Relaxed structures: Mg3Cd3STe5

In Mg3Cd3STe5, one Cd atom in 12 (next to 3 S and 1 Te) was replaced by Ga, In or Hg. All runs used one cell of 48 atoms, in which the atoms and the lattice relaxed.

Ga substituting for Cd (next to 3 S and 1 Te) in Mg3Cd3STe5 (P3m1), 1 in 12, spin-polarized, relaxed in r2SCAN:
{"group": "P3m1", "cell": {"a": 9.056, "c": 22.101}, "sites": [["Cd", "1b", "1/3", "2/3", 0.3471], ["Cd", "1c", "2/3", "1/3", 0.1749], ["Cd", "3d", 0, 0.5, 0.4898], ["Cd", "3d", 0.1668, 0.3336, 0.173], ["Cd", "3d", 0.331, 0.1655, 0.3481], ["Ga", "1a", 0, 0, 0.4863], ["Mg", "1a", 0, 0, 0], ["Mg", "1b", "1/3", "2/3", 0.829], ["Mg", "1c", "2/3", "1/3", 0.6609], ["Mg", "3d", 0.0003, 0.5001, 0.9999], ["Mg", "3d", 0.166, 0.3321, 0.6592], ["Mg", "3d", 0.333, 0.1665, 0.8303], ["S", "1b", "1/3", "2/3", 0.462], ["S", "3d", 0.3273, 0.1637, 0.4635], ["Te", "1a", 0, 0, 0.1262], ["Te", "1a", 0, 0, 0.612], ["Te", "1b", "1/3", "2/3", 0.9559], ["Te", "1c", "2/3", "1/3", 0.3029], ["Te", "1c", "2/3", "1/3", 0.7873], ["Te", "3d", 0.166, 0.332, 0.7859], ["Te", "3d", 0.1666, 0.3333, 0.3007], ["Te", "3d", 0.3332, 0.1666, 0.9567], ["Te", "3d", 0.5002, 0.0005, 0.6183], ["Te", "3d", 0.5005, 0.0009, 0.1264]]}

Ga substituting for Cd (next to 3 S and 1 Te) in Mg3Cd3STe5 (P3m1), 1 in 12, spin-polarized, relaxed in PBEsol:
{"group": "P3m1", "cell": {"a": 8.984, "c": 21.98}, "sites": [["Cd", "1b", "1/3", "2/3", 0.3468], ["Cd", "1c", "2/3", "1/3", 0.1762], ["Cd", "3d", 0.0003, 0.5002, 0.4886], ["Cd", "3d", 0.1668, 0.3336, 0.1737], ["Cd", "3d", 0.3306, 0.1653, 0.3479], ["Ga", "1a", 0, 0, 0.4853], ["Mg", "1a", 0, 0, 0.0012], ["Mg", "1b", "1/3", "2/3", 0.8293], ["Mg", "1c", "2/3", "1/3", 0.6603], ["Mg", "3d", 0.0003, 0.5001, 0.0012], ["Mg", "3d", 0.1659, 0.3319, 0.6586], ["Mg", "3d", 0.333, 0.1665, 0.8306], ["S", "1b", "1/3", "2/3", 0.4614], ["S", "3d", 0.3256, 0.1628, 0.463], ["Te", "1a", 0, 0, 0.1276], ["Te", "1a", 0, 0, 0.6106], ["Te", "1b", "1/3", "2/3", 0.9563], ["Te", "1c", "2/3", "1/3", 0.3035], ["Te", "1c", "2/3", "1/3", 0.7868], ["Te", "3d", 0.166, 0.332, 0.7854], ["Te", "3d", 0.1667, 0.3334, 0.3008], ["Te", "3d", 0.3333, 0.1667, 0.9571], ["Te", "3d", 0.5003, 0.0005, 0.6167], ["Te", "3d", 0.5007, 0.0013, 0.1279]]}

In substituting for Cd (next to 3 S and 1 Te) in Mg3Cd3STe5 (P3m1), 1 in 12, spin-polarized, relaxed in r2SCAN:
{"group": "P3m1", "cell": {"a": 9.083, "c": 22.128}, "sites": [["Cd", "1b", "1/3", "2/3", 0.3476], ["Cd", "1c", "2/3", "1/3", 0.1711], ["Cd", "3d", 0.1667, 0.3334, 0.1733], ["Cd", "3d", 0.3355, 0.1677, 0.3461], ["Cd", "3d", 0.5, 0, 0.4902], ["In", "1a", 0, 0, 0.4835], ["Mg", "1a", 0, 0, 0.0004], ["Mg", "1b", "1/3", "2/3", 0.8299], ["Mg", "1c", "2/3", "1/3", 0.661], ["Mg", "3d", 0.0006, 0.5003, 0.9998], ["Mg", "3d", 0.1668, 0.3337, 0.6607], ["Mg", "3d", 0.3334, 0.1667, 0.8308], ["S", "1b", "1/3", "2/3", 0.4625], ["S", "3d", 0.3444, 0.1722, 0.4613], ["Te", "1a", 0, 0, 0.1268], ["Te", "1a", 0, 0, 0.6167], ["Te", "1b", "1/3", "2/3", 0.9564], ["Te", "1c", "2/3", "1/3", 0.2987], ["Te", "1c", "2/3", "1/3", 0.7876], ["Te", "3d", 0.0001, 0.5, 0.6189], ["Te", "3d", 0.0012, 0.5006, 0.1261], ["Te", "3d", 0.1663, 0.3326, 0.7873], ["Te", "3d", 0.1668, 0.3335, 0.301], ["Te", "3d", 0.3332, 0.1666, 0.9572]]}

In substituting for Cd (next to 3 S and 1 Te) in Mg3Cd3STe5 (P3m1), 1 in 12, spin-polarized, relaxed in PBEsol:
{"group": "P3m1", "cell": {"a": 9.014, "c": 22.003}, "sites": [["Cd", "1b", "1/3", "2/3", 0.3472], ["Cd", "1c", "2/3", "1/3", 0.1723], ["Cd", "3d", 0.0006, 0.5003, 0.489], ["Cd", "3d", 0.1667, 0.3334, 0.1739], ["Cd", "3d", 0.3349, 0.1674, 0.3458], ["In", "1a", 0, 0, 0.4831], ["Mg", "1a", 0, 0, 0.0014], ["Mg", "1b", "1/3", "2/3", 0.8302], ["Mg", "1c", "2/3", "1/3", 0.6602], ["Mg", "3d", 0.0005, 0.5003, 0.001], ["Mg", "3d", 0.1671, 0.3341, 0.6603], ["Mg", "3d", 0.3336, 0.1668, 0.831], ["S", "1b", "1/3", "2/3", 0.4618], ["S", "3d", 0.3428, 0.1714, 0.4608], ["Te", "1a", 0, 0, 0.1281], ["Te", "1a", 0, 0, 0.6158], ["Te", "1b", "1/3", "2/3", 0.9569], ["Te", "1c", "2/3", "1/3", 0.2993], ["Te", "1c", "2/3", "1/3", 0.787], ["Te", "3d", 0.0001, 0.5, 0.6173], ["Te", "3d", 0.0009, 0.5005, 0.1275], ["Te", "3d", 0.1663, 0.3326, 0.7869], ["Te", "3d", 0.1668, 0.3336, 0.3011], ["Te", "3d", 0.3332, 0.1666, 0.9576]]}

Hg substituting for Cd (next to 3 S and 1 Te) in Mg3Cd3STe5 (P3m1), 1 in 12, relaxed in r2SCAN:
{"group": "P3m1", "cell": {"a": 9.054, "c": 22.173}, "sites": [["Cd", "1b", "1/3", "2/3", 0.3467], ["Cd", "1c", "2/3", "1/3", 0.173], ["Cd", "3d", 0.1667, 0.3334, 0.1729], ["Cd", "3d", 0.3329, 0.1665, 0.3466], ["Cd", "3d", 0.5, 0, 0.4893], ["Hg", "1a", 0, 0, 0.4931], ["Mg", "1a", 0, 0, 0.9999], ["Mg", "1b", "1/3", "2/3", 0.8307], ["Mg", "1c", "2/3", "1/3", 0.6606], ["Mg", "3d", 0.1681, 0.3363, 0.6607], ["Mg", "3d", 0.3335, 0.1667, 0.8304], ["Mg", "3d", 0.5001, 0.0001, 0.9999], ["S", "1b", "1/3", "2/3", 0.4615], ["S", "3d", 0.3361, 0.1681, 0.4613], ["Te", "1a", 0, 0, 0.1259], ["Te", "1a", 0, 0, 0.6203], ["Te", "1b", "1/3", "2/3", 0.9567], ["Te", "1c", "2/3", "1/3", 0.3002], ["Te", "1c", "2/3", "1/3", 0.7868], ["Te", "3d", 0.1667, 0.3334, 0.3002], ["Te", "3d", 0.1667, 0.3335, 0.7869], ["Te", "3d", 0.3333, 0.1667, 0.9565], ["Te", "3d", 0.5, 0.0001, 0.1259], ["Te", "3d", 0.5002, 0.0004, 0.6177]]}

Hg substituting for Cd (next to 3 S and 1 Te) in Mg3Cd3STe5 (P3m1), 1 in 12, relaxed in PBEsol:
{"group": "P3m1", "cell": {"a": 8.983, "c": 22.042}, "sites": [["Cd", "1b", "1/3", "2/3", 0.3465], ["Cd", "1c", "2/3", "1/3", 0.1739], ["Cd", "3d", 0.1667, 0.3334, 0.1737], ["Cd", "3d", 0.3329, 0.1664, 0.3464], ["Cd", "3d", 0.5, 0.0001, 0.4883], ["Hg", "1a", 0, 0, 0.4918], ["Mg", "1a", 0, 0, 0.0011], ["Mg", "1b", "1/3", "2/3", 0.8309], ["Mg", "1c", "2/3", "1/3", 0.6599], ["Mg", "3d", 0.1681, 0.3362, 0.66], ["Mg", "3d", 0.3334, 0.1667, 0.8306], ["Mg", "3d", 0.5001, 0.0002, 0.0011], ["S", "1b", "1/3", "2/3", 0.461], ["S", "3d", 0.3353, 0.1676, 0.4608], ["Te", "1a", 0, 0, 0.1274], ["Te", "1a", 0, 0, 0.6188], ["Te", "1b", "1/3", "2/3", 0.9571], ["Te", "1c", "2/3", "1/3", 0.3006], ["Te", "1c", "2/3", "1/3", 0.7863], ["Te", "3d", 0.1667, 0.3334, 0.3005], ["Te", "3d", 0.1668, 0.3335, 0.7864], ["Te", "3d", 0.3333, 0.1667, 0.9569], ["Te", "3d", 0.5001, 0.0001, 0.1274], ["Te", "3d", 0.5002, 0.0005, 0.6161]]}
